Relaxed structures from a DFT study of interstitial Cu in GaP (F-43m)

They can include metastable forms and reference structures, such as a clean host or a free molecule. Learned potentials proposed many of the starting structures, and made any amorphous part.

A periodic cell (CuGa27P27, charge +1), relaxed in r2SCAN:
55
Lattice="-8.178 0 8.178 0 8.178 8.178 -8.178 8.178 0" pbc="T T T"
Ga -2.668 2.662 0.035
Ga -8.185 8.18 0.012
Ga -5.431 5.44 0.051
Ga -2.686 0.006 2.689
Ga -5.44 2.721 2.722
Ga -0.028 2.666 2.676
Ga -8.161 5.441 2.727
Ga -2.722 5.438 2.725
Ga -5.44 8.162 2.729
P -4.077 4.075 4.082
P -6.8 6.799 4.085
P -9.533 9.519 4.095
Ga -5.44 0.047 5.44
Ga -8.163 2.724 5.444
Ga -5.439 5.438 5.442
Ga -0.048 5.444 5.436
Ga -8.156 8.162 5.443
Ga -2.727 8.163 5.442
Ga -10.897 10.898 5.443
Ga -5.439 10.853 5.44
Ga -10.84 5.445 5.451
P -6.802 4.078 6.805
P -9.52 6.817 6.819
P -4.08 6.8 6.804
P -12.246 9.538 6.818
P -6.808 9.53 6.811
P -9.536 12.249 6.815
Ga -5.442 2.724 8.164
Ga -8.161 5.44 8.161
Ga -2.725 5.441 8.164
Ga -10.887 8.176 8.173
Ga -5.442 8.163 8.157
Ga -8.167 10.897 8.168
P -9.528 4.089 9.534
P -12.241 6.818 9.543
P -6.819 6.819 9.521
P -14.965 9.518 9.527
P -9.529 9.539 9.529
P -4.091 9.518 9.538
P -6.811 12.248 9.54
P -12.253 12.25 9.531
P -9.526 14.961 9.531
Ga -5.453 5.446 10.841
Ga -8.174 8.178 10.887
Ga -10.891 10.896 10.89
P -9.54 6.819 12.244
P -6.816 9.539 12.247
P -15.016 12.239 12.229
P -12.25 14.994 12.25
P -12.248 9.531 12.251
P -9.529 12.248 12.254
Cu -13.603 13.548 13.63
P -9.521 9.516 14.969
P -12.22 12.23 15.022
P -14.981 14.984 14.986

A periodic cell (CuGa27P27, charge -1), relaxed in r2SCAN:
55
Lattice="-8.178 0 8.178 0 8.178 8.178 -8.178 8.178 0" pbc="T T T"
Ga -2.716 0.047 2.712
Ga -5.455 2.738 2.716
Ga -8.159 5.47 2.709
P -4.088 4.101 4.088
P -6.815 6.839 4.083
P -9.53 9.548 4.093
Ga -5.448 0.049 5.445
Ga -8.181 2.765 5.417
Ga -5.455 5.474 5.449
Ga -8.223 8.14 5.449
Ga -2.721 2.735 5.453
Ga -0.005 5.455 5.453
Ga -5.613 10.745 5.613
P -6.817 4.102 6.811
P -9.56 6.782 6.814
P -4.088 6.843 6.807
P -12.257 9.549 6.821
P -9.531 12.278 6.812
P -6.932 9.418 6.938
Ga -2.711 5.472 8.143
Ga -8.173 0.033 8.164
Ga -5.425 2.758 8.164
Ga -13.635 5.465 8.173
Ga -8.166 5.456 8.192
Ga -5.446 8.125 8.233
Ga -10.899 8.167 8.16
Ga -8.2 10.91 8.197
P -9.539 4.094 9.538
P -12.267 6.83 9.536
P -9.481 9.475 9.502
P -14.984 9.577 9.535
P -4.094 9.552 9.523
P -12.21 12.275 9.486
P -6.815 12.281 9.53
P -9.532 15.02 9.525
P -6.767 6.741 9.605
Ga -10.836 10.86 10.814
Ga -8.174 2.749 10.925
Ga -10.901 5.469 10.899
Ga -8.14 8.142 10.906
Ga -13.624 8.203 10.899
Ga -13.526 13.573 10.976
P -9.528 12.287 12.219
P -9.539 6.829 12.269
P -12.272 9.584 12.26
P -6.823 9.555 12.257
P -15.008 12.242 12.325
P -12.25 15.098 12.265
Cu -12.325 11.975 12.424
Ga -10.913 8.207 13.612
Ga -10.932 13.644 13.586
P -9.543 9.575 14.975
P -12.31 12.262 14.986
P -14.991 15.017 14.982
Ga -10.923 10.932 16.342

A periodic cell (CuGa27P27, atomic moments summing to 0.5 μB), relaxed in r2SCAN:
55
Lattice="-8.178 0 8.178 0 8.178 8.178 -8.178 8.178 0" pbc="T T T"
Ga -2.71 0.034 2.708
Ga -5.453 2.735 2.719
Ga -8.161 5.473 2.706
P -4.087 4.095 4.085
P -6.813 6.831 4.087
P -9.534 9.55 4.089
Ga -5.448 0.028 5.446
Ga -8.177 2.746 5.439
Ga -10.879 5.493 5.446
Ga -5.45 5.466 5.446
Ga -8.212 8.154 5.438
Ga -2.723 2.734 5.45
Ga -5.612 10.768 5.6
P -6.813 4.102 6.809
P -9.538 6.805 6.831
P -4.093 6.833 6.811
P -12.26 9.548 6.814
P -9.534 12.271 6.811
P -6.911 9.439 6.918
Ga -8.173 0.02 8.163
Ga -10.907 2.741 8.165
Ga -5.443 2.742 8.163
Ga -8.169 5.442 8.189
Ga -13.637 5.469 8.17
Ga -2.709 5.474 8.152
Ga -5.441 8.141 8.224
Ga -10.91 8.176 8.166
Ga -8.2 10.916 8.199
P -9.543 4.094 9.542
P -12.266 6.826 9.537
P -9.502 9.491 9.517
P -14.989 9.559 9.529
P -4.09 9.552 9.53
P -12.235 12.274 9.502
P -6.811 12.274 9.532
P -9.531 15.013 9.527
P -6.798 6.773 9.579
Ga -10.841 10.869 10.82
Ga -8.173 2.736 10.904
Ga -10.904 5.465 10.902
Ga -13.633 8.197 10.894
Ga -8.153 8.162 10.918
Ga -13.58 13.621 10.925
P -9.526 12.279 12.236
P -9.54 6.825 12.267
P -12.279 9.571 12.271
P -6.815 9.552 12.263
P -14.993 12.247 12.301
P -12.245 15.052 12.265
Cu -12.319 12.01 12.43
Ga -8.18 5.46 13.632
Ga -10.907 8.197 13.622
P -9.54 9.559 14.981
P -12.294 12.26 14.98
P -14.99 15.01 14.981

A periodic cell (CuGa27P27, atomic moments summing to 0.5 μB), relaxed in r2SCAN:
55
Lattice="-8.178 0 8.178 0 8.178 8.178 -8.178 8.178 0" pbc="T T T"
Ga -5.414 2.753 2.726
Ga -8.147 5.469 2.737
Ga -10.866 8.204 2.729
P -4.057 4.107 4.099
P -6.784 6.831 4.099
P -9.501 9.563 4.094
Ga -13.591 8.201 5.449
Ga -8.139 2.749 5.452
Ga -10.873 5.47 5.454
Ga -5.417 5.479 5.46
Ga -8.137 8.203 5.458
Ga -10.863 10.93 5.455
P -6.777 4.107 6.817
P -9.494 6.824 6.808
P -4.056 6.838 6.821
P -12.232 9.566 6.81
P -6.774 9.568 6.819
P -9.507 12.283 6.827
Ga -10.871 8.185 8.14
Ga -10.871 2.754 8.182
Ga -8.135 5.474 8.179
Ga -16.325 8.201 8.189
Ga -5.416 8.204 8.18
Ga -13.59 10.928 8.177
Ga -8.104 10.931 8.155
Ga -10.867 13.654 8.176
P -9.497 4.106 9.541
P -12.251 6.826 9.524
P -6.763 6.825 9.536
P -9.487 9.546 9.523
P -14.962 9.574 9.538
P -4.052 9.565 9.544
P -12.225 12.287 9.537
P -9.506 15.01 9.549
P -6.786 12.286 9.552
Ga -10.867 5.435 10.908
Ga -13.634 8.204 10.908
Cu -10.889 8.173 10.946
Ga -8.096 8.186 10.908
Ga -16.317 10.93 10.912
Ga -10.855 10.93 10.887
Ga -13.584 13.645 10.904
P -9.476 6.814 12.297
P -12.24 9.582 12.278
P -6.77 9.568 12.271
P -14.947 12.287 12.266
P -9.508 12.282 12.277
P -12.227 15.012 12.267
Ga -10.864 8.206 13.672
Ga -13.622 10.941 13.67
Ga -16.283 13.611 13.669
P -9.499 9.575 15.006
P -12.228 12.29 14.999
P -14.955 15.033 15.001
Ga -13.627 13.617 16.339

A periodic cell (CuGa27P27, charge -1), relaxed in r2SCAN:
55
Lattice="-8.178 0 8.178 0 8.178 8.178 -8.178 8.178 0" pbc="T T T"
Ga -2.632 2.623 0.019
Ga -7.929 7.898 0.256
Cu -6.47 6.452 1.693
P -4.122 4.103 4.065
P -6.848 6.819 4.077
P -9.574 9.547 4.075
Ga -2.75 2.744 5.436
Ga -5.483 5.47 5.44
Ga -8.205 8.192 5.442
Ga -8.171 2.63 5.548
Ga -2.642 8.159 5.547
Ga -5.437 10.886 5.462
P -6.817 4.086 6.817
P -9.55 6.818 6.818
P -4.099 6.803 6.819
P -12.29 9.549 6.791
P -6.824 9.538 6.812
P -9.563 12.283 6.807
Ga -5.456 2.745 8.186
Ga -8.185 5.447 8.18
Ga -2.763 5.442 8.203
Ga -10.923 8.195 8.159
Ga -5.456 8.178 8.181
Ga -8.2 10.909 8.161
P -9.547 4.085 9.55
P -12.286 6.819 9.516
P -6.814 6.803 9.549
P -9.552 9.541 9.539
P -4.101 9.545 9.545
P -6.846 12.295 9.518
P -14.956 9.629 9.589
P -12.266 12.24 9.561
P -9.651 14.945 9.612
Ga -8.179 2.749 10.915
Ga -10.925 5.47 10.882
Ga -8.185 8.176 10.905
Ga -2.784 8.16 10.916
Ga -10.907 10.886 10.925
Ga -5.494 10.916 10.872
Ga -13.632 13.611 10.918
Ga -13.577 8.31 10.973
Ga -8.341 13.538 10.981
P -9.548 6.804 12.267
P -6.825 9.546 12.26
P -14.985 12.24 12.288
P -12.266 14.966 12.283
P -12.186 9.537 12.357
P -9.576 12.156 12.38
Ga -8.17 5.444 13.609
Ga -5.454 8.167 13.582
Ga -10.898 13.603 13.643
P -14.929 14.944 14.891
P -12.152 12.15 14.971
P -9.379 9.37 15.161
Ga -13.559 13.53 16.19

A periodic cell (CuGa27P27, charge -1), relaxed in r2SCAN:
55
Lattice="-8.178 0 8.178 0 8.178 8.178 -8.178 8.178 0" pbc="T T T"
Ga -0.04 2.744 2.739
Ga -8.197 5.479 2.73
Ga -2.744 5.472 2.745
Ga -5.47 8.205 2.743
P -4.111 4.099 4.087
P -6.832 6.838 4.093
P -9.57 9.546 4.1
Ga -5.466 5.468 5.438
Ga -0.042 5.473 5.447
Ga -2.752 2.744 5.454
Ga -10.939 5.478 5.461
Ga -8.205 8.185 5.465
Ga -5.488 10.906 5.462
P -6.841 4.105 6.818
P -9.582 6.838 6.83
P -4.081 6.844 6.797
P -12.296 9.55 6.82
P -6.834 9.539 6.83
P -9.555 12.277 6.809
Ga -8.207 0.031 8.177
Ga -8.243 5.45 8.186
Cu -5.408 5.472 8.183
Ga -5.489 8.141 8.18
Ga -10.929 8.207 8.194
Ga -13.651 10.882 8.195
Ga -8.204 10.907 8.176
Ga -2.761 10.907 8.187
Ga -10.883 13.637 8.185
Ga -5.483 13.65 8.182
P -4.132 9.537 9.534
P -9.558 9.564 9.545
P -6.841 12.277 9.543
P -9.554 15.023 9.543
P -9.587 4.098 9.557
P -12.293 6.833 9.553
P -6.869 6.817 9.558
P -15.023 9.551 9.555
P -12.265 12.261 9.584
Ga -8.239 8.198 10.941
Ga -2.758 8.192 10.907
Ga -5.478 10.908 10.905
Ga -13.666 13.63 10.945
Ga -10.885 10.885 10.953
P -9.566 6.857 12.272
P -12.295 9.563 12.288
P -6.847 9.563 12.263
P -15.034 12.275 12.287
P -9.557 12.319 12.282
P -12.306 15.016 12.279
Ga -10.867 8.219 13.6
Ga -5.491 8.208 13.628
Ga -8.214 10.902 13.619
P -9.563 9.576 15
P -12.301 12.277 15.002
P -15.025 15.014 14.994

A periodic cell (CuGa64P64, charge +1), relaxed in r2SCAN:
129
Lattice="-10.904 0 10.904 0 10.904 10.904 -10.904 10.904 0" pbc="T T T"
Ga -0.036 0.034 0.036
Ga -2.727 2.726 0.007
Ga -5.408 5.405 0.045
Ga -8.174 8.181 0.07
Ga -2.727 0.003 2.728
Ga -5.445 2.724 2.726
Ga -0.005 2.726 2.728
Ga -2.726 5.443 2.727
Ga -8.177 5.452 2.733
Ga -10.906 8.181 2.733
Ga -5.451 8.176 2.734
Ga -8.181 10.907 2.735
P -4.091 4.088 4.093
P -6.816 6.815 4.09
P -9.542 9.541 4.09
P -12.265 12.263 4.09
Ga -5.418 0.034 5.418
Ga -2.725 2.724 5.446
Ga -0.043 5.407 5.411
Ga -8.176 2.733 5.451
Ga -10.902 5.455 5.455
Ga -5.454 5.454 5.454
Ga -13.626 8.18 5.453
Ga -8.179 8.179 5.454
Ga -2.734 8.176 5.451
Ga -10.903 10.904 5.455
Ga -5.455 10.901 5.456
Ga -8.179 13.625 5.453
P -6.815 4.088 6.816
P -9.54 6.816 6.817
P -4.089 6.815 6.816
P -12.268 9.541 6.816
P -6.817 9.539 6.818
P -14.989 12.27 6.821
P -9.54 12.269 6.816
P -12.273 14.986 6.822
Ga -8.18 0.07 8.178
Ga -10.908 2.734 8.182
Ga -5.451 2.732 8.177
Ga -13.625 5.452 8.18
Ga -8.179 5.453 8.179
Ga -2.732 5.452 8.177
Ga -16.291 8.183 8.186
Ga -10.904 8.179 8.178
Ga -5.453 8.179 8.18
Ga -0.069 8.182 8.174
Ga -13.623 10.907 8.176
Ga -8.179 10.905 8.179
Ga -2.735 10.908 8.181
Ga -10.905 13.624 8.177
Ga -5.453 13.625 8.179
Ga -8.18 16.297 8.181
P -9.543 4.089 9.543
P -12.268 6.815 9.542
P -6.817 6.816 9.541
P -9.54 9.539 9.541
P -4.089 9.542 9.543
P -12.266 12.266 9.542
P -6.816 12.269 9.541
P -14.995 14.995 9.54
P -14.982 9.556 9.557
P -17.708 12.277 9.555
P -9.553 14.987 9.553
P -12.274 17.709 9.552
Ga -8.182 2.733 10.908
Ga -10.904 5.454 10.904
Ga -5.454 5.455 10.902
Ga -13.623 8.176 10.907
Ga -8.178 8.179 10.904
Ga -2.732 8.181 10.906
Ga -16.348 10.916 10.914
Ga -10.902 10.902 10.902
Ga -5.455 10.904 10.903
Ga -13.63 13.632 10.899
Ga -8.178 13.624 10.905
Ga -10.913 16.35 10.913
P -12.265 4.088 12.266
P -14.988 6.819 12.274
P -9.541 6.815 12.269
P -12.267 9.542 12.267
P -6.815 9.541 12.269
P -17.706 9.556 12.279
P -20.44 12.269 12.272
P -14.988 12.276 12.274
P -9.542 12.267 12.266
P -4.09 12.263 12.266
P -17.721 14.995 12.267
P -12.274 14.99 12.274
P -6.822 14.985 12.274
P -14.996 17.721 12.266
P -9.552 17.709 12.275
P -12.271 20.439 12.272
Ga -8.18 5.452 13.625
Ga -10.907 8.176 13.623
Ga -5.452 8.18 13.626
Ga -13.631 10.902 13.631
Ga -8.176 10.908 13.623
Ga -16.362 13.633 13.632
Ga -10.9 13.633 13.63
Ga -13.631 16.365 13.631
P -12.273 6.819 14.989
P -14.994 9.541 14.995
P -9.558 9.557 14.981
P -17.719 12.266 14.997
P -12.274 12.276 14.988
P -6.82 12.271 14.99
P -20.438 14.987 14.99
P -14.988 14.99 14.988
P -9.54 14.995 14.995
P -17.712 17.71 14.988
P -12.265 17.721 14.997
P -14.991 20.438 14.992
Ga -8.187 8.184 16.29
Ga -10.915 10.916 16.347
Ga -16.349 16.351 16.348
Ga -13.632 13.632 16.362
P -12.28 9.556 17.705
P -14.996 12.266 17.72
P -9.556 12.278 17.707
P -17.71 14.99 17.71
P -12.267 14.995 17.721
P -20.472 17.704 17.694
P -14.989 17.709 17.712
P -17.711 20.463 17.708
Cu -19.072 19.025 19.091
P -12.272 12.27 20.442
P -14.988 14.986 20.438
P -17.692 17.7 20.476
P -20.457 20.461 20.456

A periodic cell (CuGa64P64, charge -1), relaxed in r2SCAN:
129
Lattice="-10.904 0 10.904 0 10.904 10.904 -10.904 10.904 0" pbc="T T T"
Ga -8.177 8.173 0.004
Ga -2.722 0.002 2.724
Ga -5.453 8.176 2.725
P -4.086 4.086 4.089
P -6.815 6.812 4.089
P -9.542 9.54 4.086
P -12.26 12.27 4.085
Ga -5.438 0.03 5.444
Ga -13.605 8.176 5.444
Ga -8.174 2.721 5.454
Ga -5.45 5.45 5.452
Ga -8.178 8.178 5.45
Ga -2.724 8.175 5.455
Ga -10.903 10.907 5.452
Ga -5.453 10.905 5.454
Ga -13.619 13.627 5.453
Ga -10.907 16.359 5.463
P -6.813 4.087 6.816
P -9.538 6.813 6.813
P -4.087 6.81 6.818
P -12.259 9.544 6.812
P -6.814 9.539 6.816
P -14.98 12.273 6.814
P -9.542 12.269 6.815
P -12.265 14.987 6.816
Ga -8.174 0.026 8.177
Ga -13.623 5.464 8.162
Ga -8.177 5.451 8.179
Ga -10.903 8.178 8.175
Ga -5.449 8.178 8.179
Ga -0.013 8.168 8.178
Ga -13.634 10.892 8.175
Ga -8.177 10.906 8.177
Ga -16.356 13.624 8.176
Ga -10.95 13.582 8.175
Ga -13.625 16.353 8.181
Ga -8.342 16.223 8.328
P -9.539 4.086 9.543
P -12.265 6.817 9.539
P -6.811 6.812 9.541
P -14.993 9.538 9.544
P -9.537 9.539 9.539
P -4.084 9.538 9.545
P -17.717 12.271 9.549
P -6.815 12.269 9.542
P -14.993 14.989 9.541
P -12.267 17.717 9.548
P -12.284 12.237 9.552
P -9.648 14.884 9.651
Ga -10.899 -0.001 10.899
Ga -10.904 5.453 10.903
Ga -13.629 8.176 10.905
Ga -8.174 8.177 10.904
Ga -16.358 10.897 10.904
Ga -10.904 10.888 10.912
Ga -5.45 10.907 10.903
Ga -19.078 13.626 10.912
Ga -13.636 13.62 10.905
Ga -16.351 16.355 10.908
Ga -5.462 16.362 10.901
Ga -13.617 19.075 10.909
Ga -8.172 13.579 10.954
Ga -10.949 16.356 10.951
P -12.267 4.088 12.266
P -14.995 6.815 12.265
P -9.541 6.817 12.264
P -17.72 9.539 12.269
P -12.26 9.522 12.278
P -6.811 9.545 12.261
P -14.992 12.25 12.265
P -9.542 12.229 12.298
P -20.445 12.267 12.27
P -4.084 12.271 12.262
P -17.713 14.987 12.266
P -12.276 14.969 12.283
P -6.815 14.99 12.266
P -14.976 17.716 12.258
P -9.544 17.719 12.267
P -12.262 20.45 12.265
Ga -13.629 5.453 13.628
Ga -8.164 5.459 13.612
Ga -10.886 8.174 13.65
Ga -5.435 8.176 13.595
Ga -19.079 10.905 13.63
Ga -13.625 10.894 13.632
Ga -21.8 13.638 13.633
Ga -16.353 13.61 13.614
Ga -10.9 13.616 13.641
Ga -5.45 13.629 13.624
Ga -13.614 16.35 13.618
Ga -8.179 16.355 13.627
Ga -10.907 19.077 13.622
Ga -8.174 10.871 13.658
P -17.679 17.712 14.938
P -12.267 6.813 14.996
P -14.994 9.537 14.995
P -9.505 9.496 15.038
P -12.252 12.242 15.001
P -17.717 12.268 14.994
P -6.812 12.272 14.985
P -14.944 14.945 14.954
P -20.435 15.004 14.995
P -9.537 14.99 14.995
P -12.259 17.719 14.983
P -14.986 20.445 14.987
Ga -16.294 16.323 16.278
Ga -10.887 10.88 16.361
Ga -19.076 13.633 16.36
Ga -13.605 13.605 16.359
Ga -10.905 16.357 16.353
Ga -18.991 19.027 16.414
P -12.27 9.539 17.723
P -14.993 12.268 17.72
P -9.547 12.272 17.719
P -17.729 15.007 17.725
P -12.265 14.991 17.717
P -14.969 17.723 17.692
P -17.701 20.521 17.721
P -20.463 17.691 17.758
Cu -17.763 17.436 17.883
Ga -13.629 10.905 19.082
Ga -16.365 13.634 19.073
Ga -10.909 13.629 19.082
Ga -16.363 19.099 19.055
P -12.269 12.269 20.447
P -14.999 15.004 20.432
P -17.746 17.704 20.446
P -20.442 20.443 20.438
Ga -13.636 13.64 21.799

A periodic cell (CuGa64P64, atomic moments summing to 0.5 μB), relaxed in r2SCAN:
129
Lattice="-10.904 0 10.904 0 10.904 10.904 -10.904 10.904 0" pbc="T T T"
Ga 0 0.001 -0.001
Ga -8.176 8.177 -0.001
Ga -2.73 5.447 2.731
Ga -10.902 8.178 2.725
Ga -5.456 8.178 2.732
Ga -10.905 13.624 2.73
P -4.093 4.082 4.09
P -6.816 6.812 4.087
P -9.539 9.541 4.088
P -12.268 12.263 4.09
Ga -5.451 5.455 5.45
Ga -8.17 8.179 5.445
Ga -13.629 8.175 5.452
Ga -2.734 8.177 5.457
Ga -10.899 10.907 5.45
Ga -5.455 10.899 5.454
Ga -13.626 13.63 5.452
Ga -8.177 13.627 5.457
Ga -10.905 16.352 5.456
P -6.811 4.085 6.811
P -9.528 6.807 6.803
P -4.087 6.811 6.817
P -12.273 9.549 6.807
P -6.806 9.539 6.804
P -14.995 12.268 6.812
P -9.54 12.268 6.813
P -12.263 14.988 6.817
Ga -10.906 8.17 8.132
Ga -8.141 10.916 8.148
Ga -8.172 5.448 8.172
Ga -5.446 8.181 8.169
Ga -0.001 8.177 8.177
Ga -13.631 10.908 8.175
Ga -16.356 13.63 8.18
Ga -10.899 13.628 8.179
Ga -5.453 13.626 8.176
Ga -13.628 16.352 8.179
Ga -8.179 16.357 8.176
P -9.53 4.072 9.529
P -12.283 6.793 9.523
P -6.801 6.808 9.525
P -9.531 9.542 9.531
P -4.088 9.54 9.539
P -15.002 9.552 9.534
P -17.716 12.263 9.539
P -12.273 12.269 9.536
P -6.81 12.273 9.539
P -14.993 14.991 9.543
P -9.538 14.991 9.541
P -12.266 17.718 9.542
Ga -10.902 5.392 10.902
Ga -13.678 8.176 10.902
Cu -10.926 8.154 10.937
Ga -8.127 8.169 10.903
Ga -2.726 8.178 10.903
Ga -16.358 10.907 10.909
Ga -10.905 10.931 10.905
Ga -5.448 10.91 10.898
Ga -19.076 13.623 10.903
Ga -13.633 13.63 10.905
Ga -8.177 13.626 10.902
Ga -2.731 13.624 10.902
Ga -16.353 16.354 10.902
Ga -10.903 16.354 10.903
Ga -5.456 16.353 10.905
P -12.277 4.075 12.275
P -15.001 6.808 12.277
P -9.519 6.79 12.282
P -17.719 9.539 12.269
P -6.802 9.549 12.27
P -12.285 9.554 12.287
P -20.445 12.269 12.267
P -14.996 12.27 12.268
P -9.538 12.269 12.275
P -4.088 12.263 12.268
P -17.709 14.984 12.261
P -12.268 14.992 12.265
P -6.817 14.99 12.261
P -14.994 17.717 12.266
P -9.54 17.719 12.265
P -12.266 20.444 12.266
Ga -19.08 10.906 13.63
Ga -8.174 10.906 13.628
Ga -16.354 13.626 13.63
Ga -10.906 13.634 13.632
Ga -5.454 13.628 13.624
Ga -13.629 16.356 13.63
Ga -8.177 16.353 13.627
Ga -16.354 19.08 13.63
Ga -13.631 21.804 13.631
Ga -10.9 8.173 13.679
Ga -13.673 10.921 13.676
Ga -19.052 16.313 13.661
P -12.277 6.807 15.004
P -15.008 9.537 15.009
P -9.536 9.554 15
P -17.718 12.267 14.995
P -12.264 12.27 14.994
P -6.813 12.267 14.994
P -20.451 14.983 15.003
P -14.991 14.99 14.991
P -9.541 14.993 14.993
P -17.714 17.72 14.999
P -12.266 17.718 14.993
P -14.993 20.438 14.995
Ga -8.179 8.179 16.354
Ga -10.909 10.908 16.36
Ga -5.452 10.901 16.354
Ga -13.626 13.628 16.35
Ga -8.18 13.629 16.355
Ga -16.354 16.349 16.356
Ga -10.903 16.353 16.351
P -12.269 9.538 17.718
P -14.992 12.267 17.714
P -9.538 12.262 17.718
P -17.719 14.991 17.721
P -12.26 14.984 17.709
P -20.445 17.719 17.714
P -14.997 17.72 17.717
P -17.718 20.44 17.717
Ga -13.631 10.905 19.079
Ga -10.905 13.622 19.076
Ga -13.659 16.31 19.056
Ga -16.358 19.081 19.083
Ga -19.081 21.803 19.082
P -12.267 12.268 20.444
P -17.718 17.715 20.444
P -20.446 20.442 20.446
P -15.005 14.983 20.45

A periodic cell (CuGa27P27, atomic moments summing to 0.4 μB), relaxed in r2SCAN:
55
Lattice="-8.178 0 8.178 0 8.178 8.178 -8.178 8.178 0" pbc="T T T"
Ga -5.423 2.747 2.746
Ga -8.154 5.472 2.74
Ga -10.871 8.196 2.736
Ga -5.478 8.034 2.807
P -4.067 4.113 4.109
P -9.506 9.555 4.097
P -6.853 6.803 4.18
Ga -13.596 8.19 5.446
Ga -10.863 10.922 5.434
Ga -8.149 2.735 5.474
Ga -10.881 5.517 5.512
Ga -5.414 5.47 5.479
Ga -8.19 8.208 5.516
P -6.837 4.158 6.82
P -4.049 6.826 6.832
P -12.24 9.576 6.776
P -6.77 9.558 6.831
P -9.487 12.262 6.813
P -9.567 6.901 6.891
Ga -5.457 2.787 8.052
Ga -10.867 2.745 8.194
Ga -13.594 5.448 8.197
Ga -8.189 5.517 8.204
Ga -16.313 8.168 8.171
Ga -5.414 8.196 8.196
Ga -8.11 10.921 8.189
Ga -10.842 13.636 8.165
Ga -10.972 8.296 8.295
P -12.223 12.306 9.55
P -9.507 4.107 9.557
P -12.251 6.799 9.577
P -6.777 6.831 9.557
P -14.978 9.547 9.559
P -9.459 9.579 9.568
P -4.056 9.564 9.558
P -6.785 12.29 9.569
P -9.505 15.004 9.551
Cu -12.695 9.988 10.018
Ga -10.873 5.45 10.921
Ga -8.127 8.192 10.919
Ga -16.331 10.915 10.915
Ga -13.589 13.652 10.912
Ga -10.731 10.969 10.965
P -9.49 6.814 12.27
P -12.229 9.546 12.302
P -6.788 9.565 12.289
P -14.943 12.265 12.268
P -9.491 12.339 12.343
P -12.232 15.008 12.276
Ga -10.845 8.166 13.639
Ga -16.304 13.627 13.631
Ga -13.588 10.916 13.653
P -9.502 9.548 15.007
P -12.228 12.282 15.011
P -14.942 14.992 14.995

A periodic cell (CuGa27P27, atomic moments summing to 0.4 μB), relaxed in r2SCAN:
55
Lattice="-8.178 0 8.178 0 8.178 8.178 -8.178 8.178 0" pbc="T T T"
Ga -5.457 8.153 2.734
P -3.999 4.02 4.006
P -9.553 9.562 4.032
P -6.808 6.775 4.091
Ga -5.355 5.274 5.372
Ga -8.303 8.2 5.404
Ga -2.729 8.151 5.461
Ga -10.887 10.875 5.459
Ga -5.47 10.871 5.464
Ga -8.179 13.614 5.457
Cu -6.515 7.025 6.496
P -6.784 4.048 6.798
P -9.588 6.803 6.808
P -4.081 6.772 6.822
P -12.26 9.524 6.81
P -6.83 9.513 6.83
P -9.538 12.238 6.82
Ga -8.095 5.503 8.105
Ga -10.868 2.746 8.165
Ga -10.931 8.153 8.189
Ga -13.627 10.869 8.181
Ga -8.198 10.873 8.201
Ga -10.903 13.589 8.199
Ga -5.456 13.611 8.18
Ga -8.177 16.34 8.176
Ga -5.401 8.203 8.292
P -9.488 4.115 9.488
P -12.276 6.791 9.55
P -14.992 9.516 9.544
P -6.819 12.241 9.543
P -9.533 14.964 9.546
P -6.798 6.809 9.585
P -9.555 9.502 9.56
P -4.031 9.566 9.553
P -12.274 12.237 9.556
Ga -8.163 2.744 10.868
Ga -10.855 5.438 10.856
Ga -8.18 8.154 10.931
Ga -10.913 10.874 10.919
Ga -5.454 10.881 10.888
Ga -13.631 13.603 10.927
Ga -8.189 13.589 10.919
Ga -10.898 16.319 10.896
P -9.546 6.793 12.276
P -12.275 9.509 12.282
P -6.804 9.527 12.261
P -14.995 12.241 12.279
P -9.549 12.232 12.285
P -12.26 14.975 12.265
Ga -8.169 10.87 13.634
Ga -10.928 13.598 13.636
Ga -13.624 16.344 13.626
P -9.541 9.519 14.993
P -12.283 12.236 14.995
P -14.988 14.977 14.991

A periodic cell (CuGa27P27, charge +1), relaxed in r2SCAN:
55
Lattice="-8.178 0 8.178 0 8.178 8.178 -8.178 8.178 0" pbc="T T T"
Ga -2.73 5.381 2.739
Ga -5.523 8.175 2.735
Ga -8.192 10.891 2.739
P -4.104 4.067 4.108
P -6.831 6.796 4.107
P -9.548 9.527 4.099
Ga -8.182 2.723 5.462
Ga -5.461 5.443 5.459
Ga -8.188 8.172 5.459
Ga -2.735 8.167 5.518
Ga -10.908 10.889 5.456
Ga -5.493 10.922 5.506
Ga -8.149 13.578 5.512
P -6.822 4.084 6.822
P -9.543 6.796 6.816
P -4.105 6.794 6.831
P -12.285 9.539 6.816
P -6.829 9.521 6.836
P -9.559 12.245 6.835
Ga -10.919 8.165 8.131
Ga -5.462 2.725 8.18
Ga -8.184 5.444 8.182
Ga -5.455 8.17 8.191
Ga -8.17 10.912 8.177
Ga -2.736 10.887 8.195
Ga -10.91 13.626 8.19
Ga -5.493 13.587 8.165
Ga -8.194 16.345 8.194
P -9.538 4.072 9.541
P -12.289 6.791 9.54
P -6.814 6.793 9.543
P -15.01 9.544 9.537
P -9.55 9.532 9.55
P -12.286 12.267 9.539
P -4.096 9.525 9.553
P -6.825 12.248 9.566
P -9.551 14.981 9.553
Ga -8.127 8.159 10.919
Ga -5.454 10.887 10.912
Ga -10.924 10.955 10.918
Ga -13.636 13.623 10.917
Ga -8.191 13.624 10.912
Ga -10.91 16.347 10.914
Cu -10.908 8.145 10.981
P -9.519 6.772 12.304
P -6.816 9.536 12.288
P -12.3 9.552 12.295
P -15 12.25 12.275
P -9.542 12.263 12.287
P -12.273 14.981 12.272
Ga -10.915 13.626 13.634
Ga -13.631 16.344 13.633
P -9.538 9.54 15.008
P -12.263 12.255 15.008
P -14.997 14.994 15.009
